Relaxed structures: Zr6AlSn

Superlattices of Zr6AlSn and Hf6AlSn were built with (111) interfaces. Each has n planes of Zr and then n of Hf, and n was varied. Each stands free: its atoms and lattice relaxed, so the two kinds of layer share one in-plane lattice. The two pure crystals are given unstrained, in the same structure.

Hf3Zr3AlSn (R3), 1 + 1 superlattice, relaxed in PBEsol (VASP):
{"group": "R3", "cell": {"a": 7.777, "c": 9.523}, "sites": [["Al", "3a", 0, 0, 0.9996], ["Hf", "9b", 0.0015, 0.7512, 0.751], ["Sn", "3a", 0, 0, 0.5003], ["Zr", "9b", 0.0841, 0.415, 0.9157]]}

Hf3Zr3AlSn (R-3), 2 + 2 superlattice, relaxed in PBEsol (VASP):
{"group": "R-3", "cell": {"a": 7.776, "c": 19.051}, "sites": [["Al", "3a", 0, 0, 0], ["Al", "3b", 0, 0, 0.5], ["Hf", "18f", 0.0033, 0.2502, 0.1248], ["Sn", "6c", 0, 0, 0.2494], ["Zr", "18f", 0.0004, 0.2514, 0.6242]]}

Hf6AlSn (Pm-3), relaxed in PBEsol (VASP):
{"group": "Pm-3", "cell": {"a": 5.471}, "sites": [["Al", "1a", 0, 0, 0], ["Hf", "6f", 0, 0.5, 0.2475], ["Sn", "1b", 0.5, 0.5, 0.5]]}
